Computed properties of GaB5Sb5As (Cm)

This crystal was modelled from GaB5As6 (Cm; itself made from BAs by substitution) by replacing 83.3% of the As by Sb in an ordered pattern.

Structure relaxed by r2SCAN in our DFT code. Relaxed separately: PBE (our DFT code) and the machine-learned potential MACE-MPA-0.

Computing times, on virtual CPUs of a shared Intel Xeon (Granite Rapids) server
Method | k-points | One run
r2SCAN (our DFT code) | 10×10×4 | 3.6 min on 6 CPUs
r2SCAN (VASP) | 10×10×4 | not given
PBE (our DFT code) | 10×10×4 | 5.4 min on 2 CPUs
MACE-MPA-0 | n/a | under 1 s on 1 CPU
One run is the wall time to compute the 12-atom cell from scratch, at fixed geometry with those k-points, plus any analysis of its bands, orbitals and charges, which differs between methods.

data_GaB5Sb5As
_symmetry_space_group_name_H-M 'Cm'
_symmetry_Int_Tables_number 8
_cell_length_a 14.058
_cell_length_b 3.73
_cell_length_c 8.969
_cell_angle_alpha 90
_cell_angle_beta 105.99
_cell_angle_gamma 90
loop_
_atom_site_label
_atom_site_fract_x
_atom_site_fract_y
_atom_site_fract_z
B1 0.7615 0 0.9077
B2 0.1418 0 0.1696
B3 0.0927 0 0.5726
B4 0.4929 0 0.8688
B5 0.4415 0 0.2183
Ga1 0.8238 0 0.5137
Sb1 0.896 0 0.808
Sb2 0.2764 0 0.0594
Sb3 0.2031 0 0.4317
Sb4 0.6087 0 0.7261
As1 0.5571 0 0.1045
Sb5 0.9547 0 0.3696

Ga has 4 Sb at 2.49 to 2.55 Å.

At 0 K, MACE-MPA-0 finds no imaginary vibration in a supercell of 24 atoms. In r2SCAN it is unstable against its elements.

Property | Method and value
Formation energy (eV/atom) | r2SCAN gives 0.282, PBE gives 0.341, MACE-MPA-0 gives 0.321
Volume per atom (Å³) | r2SCAN gives 18.84, PBE gives 19.14, MACE-MPA-0 gives 19.33
Bulk modulus (GPa) | MACE-MPA-0 gives 99

It has no band gap in r2SCAN.